Relaxed structures: AgCu4NiSn2

In AgCu4NiSn2, every Ni atom was replaced by Co, Pd, Pt or Au. Each began in the structure of AgCu4NiSn2, and the atoms and the lattice relaxed within its symmetry.

AgCu4CoSn2 (Pmm2), spin-polarized, relaxed in PBEsol (VASP):
{"group": "Pmm2", "cell": {"a": 4.292, "b": 5.513, "c": 4.829}, "sites": [["Ag", "1b", 0, 0.5, 0.6927], ["Co", "1c", 0.5, 0, 0.3402], ["Cu", "2g", 0, 0.2322, 0.1531], ["Cu", "2h", 0.5, 0.2281, 0.8532], ["Sn", "1a", 0, 0, 0.6428], ["Sn", "1d", 0.5, 0.5, 0.3116]]}

AgCu4PdSn2 (Pmm2), relaxed in PBEsol (VASP):
{"group": "Pmm2", "cell": {"a": 4.412, "b": 5.63, "c": 4.794}, "sites": [["Ag", "1b", 0, 0.5, 0.6845], ["Cu", "2g", 0, 0.2443, 0.1575], ["Cu", "2h", 0.5, 0.2399, 0.8431], ["Pd", "1c", 0.5, 0, 0.3326], ["Sn", "1a", 0, 0, 0.6696], ["Sn", "1d", 0.5, 0.5, 0.3122]]}

AgCu4PtSn2 (Pmm2), relaxed in PBEsol (VASP):
{"group": "Pmm2", "cell": {"a": 4.404, "b": 5.622, "c": 4.831}, "sites": [["Ag", "1b", 0, 0.5, 0.6853], ["Cu", "2g", 0, 0.2449, 0.1542], ["Cu", "2h", 0.5, 0.241, 0.8455], ["Pt", "1c", 0.5, 0, 0.3309], ["Sn", "1a", 0, 0, 0.6673], ["Sn", "1d", 0.5, 0.5, 0.3173]]}

AgCu4AuSn2 (Pmm2), relaxed in PBEsol (VASP):
{"group": "Pmm2", "cell": {"a": 4.397, "b": 5.795, "c": 4.822}, "sites": [["Ag", "1b", 0, 0.5, 0.6873], ["Au", "1c", 0.5, 0, 0.3126], ["Cu", "2g", 0, 0.252, 0.16], ["Cu", "2h", 0.5, 0.2505, 0.8393], ["Sn", "1a", 0, 0, 0.6841], ["Sn", "1d", 0.5, 0.5, 0.3174]]}

AgCu4PtSn2 (Pmm2), held on the lattice of AgCu4NiSn2, relaxed in r2SCAN (VASP):
{"group": "Pmm2", "cell": {"a": 4.343, "b": 5.604, "c": 4.804}, "sites": [["Ag", "1b", 0, 0.5, 0.6835], ["Cu", "2g", 0, 0.2462, 0.1549], ["Cu", "2h", 0.5, 0.2427, 0.8444], ["Pt", "1c", 0.5, 0, 0.332], ["Sn", "1a", 0, 0, 0.6716], ["Sn", "1d", 0.5, 0.5, 0.3141]]}

AgCu4PtSn2 (Pmm2), held on the lattice of AgCu4NiSn2, relaxed in PBEsol (VASP):
{"group": "Pmm2", "cell": {"a": 4.323, "b": 5.551, "c": 4.778}, "sites": [["Ag", "1b", 0, 0.5, 0.683], ["Cu", "2g", 0, 0.2476, 0.1551], ["Cu", "2h", 0.5, 0.2432, 0.8442], ["Pt", "1c", 0.5, 0, 0.3298], ["Sn", "1a", 0, 0, 0.671], ["Sn", "1d", 0.5, 0.5, 0.3177]]}
